Computed properties of Mg2Cd3Hg3Te8 (P222)

Mg2Cd3Hg3Te8 was modelled from Mg2Cd3Hg3Se8 (P222; itself made from Cd3ZnS4 by substitution) by replacing Se by Te.

Method
The geometry is from r2SCAN (VASP, 450 eV cutoff) under symmetry constraints. Single-point runs followed with the hybrid HSE06@PBE (GPAW). Values from PBE (VASP) follow a separate relaxation.

Computing times, on virtual CPUs of a shared server
Method | k-points | One run
r2SCAN (VASP) | 4×4×2 | not given
r2SCAN (GPAW) | 4×4×2 | 17 min on 8 CPUs
PBE (VASP) | 4×4×2 | not given
GLLB-SC (GPAW) | 4×4×2 | 74 s on 8 CPUs
HSE06@PBE (GPAW) | 2×2×1 | 1.7 min on 6 CPUs
One run is the wall time to compute the 16-atom cell from scratch, at fixed geometry with those k-points, plus any analysis of its bands, orbitals and charges, which differs between methods.

Spin-orbit coupling is left out of the properties listed below, though the crystal holds Hg and Te.

Properties
Band gap (eV): r2SCAN gives 0.87, HSE06@PBE gives 1.19, PBE gives 0.39
Formation energy (eV/atom): r2SCAN gives −0.540, PBE gives −0.444
Volume per atom (Å³): r2SCAN gives 34.97, PBE gives 36.01
Harmonic-mean electron mass (m_e): r2SCAN gives 0.082, PBE gives 0.042
Harmonic-mean hole mass (m_e): r2SCAN gives 0.19, PBE gives 0.11

In r2SCAN the gap is direct; the valence edge is mainly Te p; the conduction edge is mainly Te s and Hg s. The machine-learned potential PET-OMAD-S+D3(BJ) disagrees on the formation energy, giving −0.298 eV/atom.

Stability
At 0 K, the machine-learned potential PET-OMAD-S+D3(BJ) finds a vibration that is very soft or unstable.

Structure
The crystal is orthorhombic, P222 (No. 16), with a = 6.525 Å, b = 6.553 Å, c = 13.085 Å. Its sites are Mg 1a (0, 0, 0), 1d (0, 0, 1/2); Te 4u (0.246, 0.248, 0.3769), 4u (0.246, 0.753, 0.1238); Cd 2s (0, 1/2, 0.2503), 1h (1/2, 1/2, 1/2); Hg 1e (1/2, 1/2, 0), 2r (1/2, 0, 0.2502).